Relaxed structures: BiSbTe3

A second layer was laid on a sheet of BiSbTe3, in different stackings. The atoms and the in-plane lattice relaxed, and the threefold axis kept the layers from sliding.

A sheet of BiSbTe3, relaxed in PBE+D3(BJ) (VASP):
5
Lattice="4.2903 0 0 -2.1451 3.7155 0 0 0 20.44" pbc="T T F"
Te 2.145 1.239 6.469
Sb 0 2.477 8.164
Te 0 0 10.116
Bi 2.145 1.239 12.19
Te 0 2.477 13.969

A sheet of BiSbTe3, two layers, parallel, Te over Te, relaxed in PBE+D3(BJ) (VASP):
10
Lattice="4.2872 0 0 -2.1436 3.7128 0 0 0 31.7001" pbc="T T F"
Te 0 2.475 6.488
Sb 0 0 8.182
Te 2.144 1.238 10.135
Bi 0 2.475 12.203
Te 0 0 13.991
Te 0 0 17.709
Sb 2.144 1.238 19.412
Te 0 2.475 21.359
Bi 0 0 23.434
Te 2.144 1.238 25.213

A sheet of BiSbTe3, two layers, turned 180°, Te over Bi, relaxed in PBE+D3(BJ) (VASP):
10
Lattice="4.294 0 0 -2.147 3.7187 0 0 0 31.0001" pbc="T T F"
Te 0 2.479 6.606
Sb 0 0 8.295
Te 2.147 1.24 10.253
Bi 0 2.479 12.317
Te 0 0 14.111
Te 0 2.479 16.894
Sb 2.147 1.24 18.596
Te 0 0 20.541
Bi 0 2.479 22.618
Te 2.147 1.24 24.394

A sheet of BiSbTe3, two layers, turned 180°, Te over Te, relaxed in PBE+D3(BJ) (VASP):
10
Lattice="4.2876 0 0 -2.1438 3.7132 0 0 0 31.7001" pbc="T T F"
Te 0 2.475 6.465
Sb 0 0 8.158
Te 2.144 1.238 10.112
Bi 0 2.475 12.179
Te 0 0 13.968
Te 0 0 17.733
Sb 0 2.475 19.436
Te 2.144 1.238 21.381
Bi 0 0 23.457
Te 0 2.475 25.236

A sheet of BiSbTe3, two layers, turned 180°, Te over a deeper Te, relaxed in PBE+D3(BJ) (VASP):
10
Lattice="4.2944 0 0 -2.1472 3.7191 0 0 0 31.0001" pbc="T T F"
Te 0 2.479 6.607
Sb 0 0 8.298
Te 2.147 1.24 10.252
Bi 0 2.479 12.321
Te 0 0 14.109
Te 2.147 1.24 16.89
Sb 0 0 18.598
Te 0 2.479 20.538
Bi 2.147 1.24 22.619
Te 0 0 24.393
